Crystal record: Be2Gd5Ru3 (I213)

The starting structure is that of Ce5Ru3Al2 (I213), with Ce replaced by Gd, and Al replaced by Be.

Method
VASP relaxed the atoms and the lattice in PBE+U, with PBE PAW potentials (Be, Ru_pv, Gd), a 520 eV cutoff, Gaussian smearing of 0.1 eV, U = 6 eV on Gd f and 4×4×4 k-points along the computed cell's own vectors. The spins are collinear and spin–orbit coupling is left out, so no moment has an orbital part. An atom's moment is the part within a sphere round it, so the atoms' moments needn't add up to the cell's. In a test, a search of spin orders like the one below ended with antiparallel spins for three in four known antiferromagnets, and with parallel ones for seven in eight ferromagnets.

Computing times, on virtual CPUs of a shared Intel Xeon server
Method | k-points | Work | Runs | Total CPU time
PBE+U (VASP) | 4×4×4 | 1 cell of 20 atoms, relaxed | 4 | 41 h
A total includes any relaxation, mostly from another method's geometry, and further runs for band edges, spin states, other properties or references, whose cells and meshes can differ.

The PBE+U formation energy is against the pure elements, each relaxed by the same method, and has no fitted corrections. In a test on known compounds, such values lay typically 0.05 eV per atom from measured enthalpies, and over 0.18 in one case of ten. It doesn't show whether the crystal is stable against other compounds.

Structure
The crystal is cubic (I213). Its 20-atom cell in fractional coordinates:
a, b, c = 8.213, 8.213, 8.213 Å; α, β, γ = 109.47°, 109.47°, 109.47°
Be 0.4145 0.4145 0.4145
Be 0.0855 0.5 0
Be 0 0.0855 0.5
Be 0.5 0 0.0855
Ru 0.8862 0.1362 0.75
Ru 0.75 0.8862 0.1362
Ru 0.1362 0.75 0.8862
Ru 0.25 0.6138 0.3638
Ru 0.3638 0.25 0.6138
Ru 0.6138 0.3638 0.25
Gd 0.7751 0.7751 0.7751
Gd 0.3131 0.5631 0.75
Gd 0.75 0.3131 0.5631
Gd 0.5631 0.75 0.3131
Gd 0.7249 0.5 0
Gd 0 0.7249 0.5
Gd 0.5 0 0.7249
Gd 0.25 0.1869 0.9369
Gd 0.9369 0.25 0.1869
Gd 0.1869 0.9369 0.25

Spin moments in μB, in the same order of atoms:
PBE+U: 0.01 0.01 0.01 0.01 −0.21 −0.21 −0.21 −0.21 −0.21 −0.21 6.96 6.94 6.94 6.94 6.96 6.96 6.96 6.94 6.94 6.94

Results
Property | Method and value
Net spin moment of the 20-atom cell | PBE+U gives 71.95 μB
Formation energy | PBE+U gives −0.181 eV/atom
Volume | PBE+U gives 21.33 Å³ per atom

In PBE+U the state given has parallel spins, and no gap or one of under 0.1 eV. Its spins started with sizes of 7 μB on Gd. The crystal was first relaxed from a start with parallel spins, and two other patterns of signs were then tried at that geometry. The first state is the one given. The nearest other had antiparallel spins that don't cancel, with a net moment of 57.59 μB for this cell, and lay 2 meV per atom of Gd above it. So small a difference leaves the true order open. The relaxation kept the symmetry of the atoms and their starting spins. Any distortions of under 0.02 Å were then averaged out.